Computed properties of MgZrZn6 (P4/mmm)

This crystal was built from MgTiZn6 (P4/mmm) by replacing Ti by Zr.

r2SCAN: meta-GGA DFT (our DFT code), gave the structure
PBEsol: plane-wave DFT (our DFT code), relaxed for itself
PET-OMat-S: machine-learned potential, relaxed for itself

Computing times, on virtual CPUs of a shared AMD EPYC server
Method | k-points | One run
r2SCAN (our DFT code) | 10×10×5 | 52 s on 1 CPU
r2SCAN (GPAW) | 10×10×5 | not given
PBEsol (our DFT code) | 10×10×5 | 32 s on 1 CPU
rSCAN (GPAW) | 10×10×5 | not given
MS-B86bl (VASP) | 10×10×5 | not given
HSE06 (our DFT code) | 8×8×4 | 69 s on 4 CPUs
PET-OMat-S | n/a | under 1 s on 1 CPU
One run is the wall time to compute the 8-atom cell from scratch, at fixed geometry with those k-points, plus any analysis of its bands, orbitals and charges, which differs between methods.

The density of states is a broadened average over interpolated bands, and can be 20% or more from the value at the Fermi level itself.

The crystal is tetragonal (P4/mmm). Its primitive cell in fractional coordinates:
a, b, c = 4.093, 4.093, 7.673 Å; α, β, γ = 90°, 90°, 90°
Mg 0 0 0
Zr 0 0 0.5
Zn 0.5 0.5 0
Zn 0.5 0.5 0.5
Zn 0 0.5 0.246
Zn 0 0.5 0.754
Zn 0.5 0 0.246
Zn 0.5 0 0.754

Property | r2SCAN | PBEsol | PET-OMat-S
Formation energy (eV/atom) | −0.140 | −0.136 | −0.152
Volume per atom (Å³) | 16.07 | 15.79 | 16.66
Bulk modulus (GPa) | n/a | 86 | 73
Density of states at E_F (states/eV per atom) | 0.52 | 0.54 | n/a
Highest phonon at Γ (cm⁻¹) | n/a | 260 | 245

It has no band gap in r2SCAN, and the states at the Fermi level are mainly Zr d and Zn p. It has none in HSE06 either. Local-orbital optB88-vdW in the program CP2K has no result, as it failed a test of convergence.

At 0 K, PBEsol finds an imaginary vibration in a supercell of 144 atoms, which may only come from too few k-points.